Ca3Tl3SeS2Cl3 (Cm)

This crystal was built from CaTlSeBr (R3m) by replacing Br by Cl, then replacing 66.7% of the Se by S in an ordered pattern.

How was it computed?
Structure relaxed by r2SCAN+rVV10 in our DFT code. Also run on that structure: the hybrid HSE06 (VASP). Relaxed separately: rVV10 (our DFT code).

Computing times, on virtual CPUs of a shared AMD EPYC server
Method | k-points | One run
r2SCAN+rVV10 (our DFT code) | 5×5×4 | 92 s on 2 CPUs
rVV10 (our DFT code) | 5×5×4 | 86 s on 1 CPU
HSE06 (VASP) | 3×3×2 | not given
DSH (VASP) | 3×3×2 | not given
One run is the wall time to compute the 12-atom cell from scratch, at fixed geometry with those k-points, plus any analysis of its bands, orbitals and charges, which differs between methods. One run of DSH (VASP) leaves out the run for its permittivity.

Spin-orbit coupling is left out of the properties listed below, though the crystal holds Tl. The formation energy's elemental references include the S8 molecule.

Where are the atoms?
The crystal is monoclinic (Cm). Its primitive cell in extended XYZ format, in Å:
12
Lattice="-6.113 3.5283 -0.0004 6.1139 3.5299 0.0008 -2.0388 -1.1771 -7.8019" pbc="T T T"
Ca -2.011 3.518 -4.439
Ca -0.032 -0.018 -4.438
Ca 2.042 3.557 -4.439
S -2.037 1.176 -5.929
S 0 4.706 -5.929
Se 2.036 1.175 -6.112
Cl 4.056 2.341 -2.895
Cl 0.02 2.341 -2.932
Cl -4.076 2.375 -2.933
Tl 0.117 0.068 -0.058
Tl 1.921 3.599 -0.057
Tl -2.036 3.392 -0.057

What is known of its stability?
At 0 K, r2SCAN+rVV10 finds no imaginary vibration at the zone centre.

What does the calculation predict?
Property | r2SCAN+rVV10 | HSE06 | rVV10
Band gap (eV) | 2.81 | 3.26 | 2.37
Formation energy (eV/atom) | −1.832 | n/a | −1.709
Volume per atom (Å³) | 28.05 | n/a | 28.59
Bulk modulus (GPa) | n/a | n/a | 28
Harmonic-mean hole mass (m_e) | 0.73 | n/a | 0.67
Shear modulus (GPa) | n/a | n/a | 13

In r2SCAN+rVV10 the gap is indirect.